Computed properties of TiTa2NbC4 (Cmmm)

The starting structure is that of TaC (Fm-3m), with 1/4 of the Ta replaced by Ti and 1/4 of the Ta replaced by Nb in one ordered arrangement.

How was it computed?
Structure relaxed by LDA in the program VASP. Relaxed separately: the machine-learned potential PET-MAD-S 1.6.

Computing times, on virtual CPUs of a shared server
Method | k-points | One run
LDA (VASP) | 7×7×12 | 3.8 min on 1 CPU
PET-MAD-S 1.6 | n/a | under 1 s on 1 CPU
One run is the wall time to compute the 8-atom cell from scratch, at fixed geometry with those k-points, plus any analysis of its bands, orbitals and charges, which differs between methods.

The density of states is a broadened average over interpolated bands, and can be 20% or more from the value at the Fermi level itself. The formation energy's elemental references include diamond-cubic C.

What does the calculation predict?
Property | LDA | PET-MAD-S 1.6
Formation energy (eV/atom) | −0.762 | −0.835
Bulk modulus (GPa) | n/a | 250
Density of states within 0.4 eV of E_F (states/eV per atom) | 0.32 | n/a

What is known of its stability?
At 0 K, PET-MAD-S 1.6 finds no imaginary vibration in a supercell of 64 atoms.

Where are the atoms?
data_TiTa2NbC4
_symmetry_space_group_name_H-M 'Cmmm'
_symmetry_Int_Tables_number 65
_cell_length_a 6.208
_cell_length_b 8.783
_cell_length_c 3.104
_cell_angle_alpha 90
_cell_angle_beta 90
_cell_angle_gamma 90
loop_
_atom_site_label
_atom_site_fract_x
_atom_site_fract_y
_atom_site_fract_z
C1 0 0.2528 0
C2 0.2549 0 0.5
Ti1 0 0.5 0
Nb1 0 0 0
Ta1 0.25 0.25 0.5